Relaxed structures: Ru3Ir

Films of Ru3Ir with (11-20) faces were cut to different thicknesses. Each has the bulk's composition, and bare surfaces. The in-plane lattice was held at the bulk's, and all atoms relaxed.

The (11-20) surface of Ru3Ir (P-6m2), 4.0 Å film, relaxed in r2SCAN:
12
Lattice="8.5853 0 0 0 4.6962 0 0 0 15.6996" pbc="T T F"
Ru 2.113 0.948 6.622
Ru 6.472 0.948 6.622
Ru 0 2.19 6.63
Ir 4.293 2.186 6.608
Ru 2.125 3.299 7.85
Ru 6.46 3.299 7.85
Ru 0 4.518 7.85
Ir 4.293 4.52 7.85
Ru 2.113 0.948 9.077
Ru 6.472 0.948 9.077
Ru 0 2.19 9.07
Ir 4.293 2.186 9.092

The (11-20) surface of Ru3Ir (P-6m2), 4.0 Å film, relaxed in PBEsol:
12
Lattice="8.5508 0 0 0 4.677 0 0 0 15.6996" pbc="T T F"
Ru 2.106 0.936 6.628
Ru 6.445 0.936 6.628
Ru 0 2.191 6.634
Ir 4.275 2.183 6.608
Ru 2.116 3.273 7.85
Ru 6.435 3.273 7.85
Ru 0 4.512 7.85
Ir 4.275 4.511 7.85
Ru 2.106 0.936 9.072
Ru 6.445 0.936 9.072
Ru 0 2.191 9.066
Ir 4.275 2.183 9.092

The (11-20) surface of Ru3Ir (P-6m2), 5.4 Å film, relaxed in r2SCAN:
16
Lattice="8.5853 0 0 0 4.6962 0 0 0 17.0494" pbc="T T F"
Ru 2.112 0.92 6.62
Ru 6.474 0.92 6.62
Ru 0 2.191 6.648
Ir 4.293 2.269 6.609
Ru 0 4.571 7.838
Ir 4.293 4.613 7.81
Ru 2.128 3.215 7.86
Ru 6.458 3.215 7.86
Ru 2.128 0.867 9.189
Ru 6.458 0.867 9.189
Ru 0 2.223 9.212
Ir 4.293 2.265 9.24
Ru 2.112 3.269 10.429
Ru 6.474 3.269 10.429
Ru 0 4.539 10.402
Ir 4.293 4.618 10.441

The (11-20) surface of Ru3Ir (P-6m2), 5.4 Å film, relaxed in PBEsol:
16
Lattice="8.5508 0 0 0 4.677 0 0 0 17.0494" pbc="T T F"
Ru 2.106 0.893 6.625
Ru 6.445 0.893 6.625
Ru 0 2.208 6.648
Ir 4.275 2.266 6.609
Ru 0 4.576 7.841
Ir 4.275 4.603 7.815
Ru 2.117 3.193 7.857
Ru 6.434 3.193 7.857
Ru 2.117 0.855 9.192
Ru 6.434 0.855 9.192
Ru 0 2.238 9.209
Ir 4.275 2.265 9.235
Ru 2.106 3.232 10.424
Ru 6.445 3.232 10.424
Ru 0 4.546 10.401
Ir 4.275 4.604 10.44

The (11-20) surface of Ru3Ir (P-6m2), 6.7 Å film, relaxed in r2SCAN:
20
Lattice="8.5853 0 0 0 4.6962 0 0 0 18.3992" pbc="T T F"
Ru 2.101 0.858 6.61
Ru 6.484 0.858 6.61
Ru 0 2.29 6.608
Ir 4.293 2.281 6.629
Ru 2.11 3.207 7.834
Ru 6.475 3.207 7.834
Ru 0 4.624 7.841
Ir 4.293 4.621 7.819
Ru 2.099 0.788 9.2
Ru 6.486 0.788 9.2
Ru 0 2.317 9.2
Ir 4.293 2.309 9.2
Ru 2.11 3.207 10.566
Ru 6.475 3.207 10.566
Ru 0 4.624 10.558
Ir 4.293 4.621 10.58
Ru 2.101 0.858 11.789
Ru 6.484 0.858 11.789
Ru 0 2.29 11.791
Ir 4.293 2.281 11.77

The (11-20) surface of Ru3Ir (P-6m2), 6.7 Å film, relaxed in PBEsol:
20
Lattice="8.5508 0 0 0 4.677 0 0 0 18.3992" pbc="T T F"
Ru 2.099 0.839 6.619
Ru 6.452 0.839 6.619
Ru 0 2.299 6.618
Ir 4.275 2.275 6.635
Ru 2.101 3.185 7.842
Ru 6.45 3.185 7.842
Ru 0 4.62 7.847
Ir 4.275 4.606 7.827
Ru 2.096 0.785 9.2
Ru 6.455 0.785 9.2
Ru 0 2.316 9.2
Ir 4.275 2.303 9.2
Ru 2.101 3.185 10.557
Ru 6.45 3.185 10.557
Ru 0 4.62 10.552
Ir 4.275 4.606 10.573
Ru 2.099 0.839 11.78
Ru 6.452 0.839 11.78
Ru 0 2.299 11.781
Ir 4.275 2.275 11.765

The (11-20) surface of Ru3Ir (P-6m2), 8.1 Å film, relaxed in r2SCAN:
24
Lattice="8.5853 0 0 0 4.6962 0 0 0 19.749" pbc="T T F"
Ru 2.112 0.85 6.6
Ru 6.473 0.85 6.6
Ru 0 2.325 6.587
Ir 4.293 2.251 6.636
Ru 2.089 3.209 7.829
Ru 6.497 3.209 7.829
Ru 0 4.639 7.839
Ir 4.293 4.585 7.848
Ru 2.092 0.803 9.182
Ru 6.494 0.803 9.182
Ru 0 2.335 9.179
Ir 4.293 2.317 9.192
Ru 2.092 3.151 10.567
Ru 6.494 3.151 10.567
Ru 0 4.683 10.57
Ir 4.293 4.665 10.557
Ru 2.089 0.861 11.92
Ru 6.497 0.861 11.92
Ir 4.293 2.237 11.901
Ru 0 2.291 11.91
Ru 2.112 3.199 13.149
Ru 6.473 3.199 13.149
Ir 4.293 4.599 13.113
Ru 0 4.673 13.162

The (11-20) surface of Ru3Ir (P-6m2), 8.1 Å film, relaxed in PBEsol:
24
Lattice="8.5508 0 0 0 4.677 0 0 0 19.749" pbc="T T F"
Ru 2.109 0.833 6.61
Ru 6.442 0.833 6.61
Ru 0 2.322 6.603
Ir 4.275 2.257 6.637
Ru 2.086 3.185 7.841
Ru 6.465 3.185 7.841
Ru 0 4.628 7.849
Ir 4.275 4.583 7.855
Ru 2.088 0.797 9.187
Ru 6.463 0.797 9.187
Ru 0 2.328 9.186
Ir 4.275 2.314 9.198
Ru 2.088 3.135 10.562
Ru 6.463 3.135 10.562
Ru 0 4.667 10.563
Ir 4.275 4.652 10.551
Ru 2.086 0.846 11.908
Ru 6.465 0.846 11.908
Ir 4.275 2.245 11.894
Ru 0 2.29 11.9
Ru 2.109 3.172 13.139
Ru 6.442 3.172 13.139
Ir 4.275 4.596 13.112
Ru 0 4.66 13.146
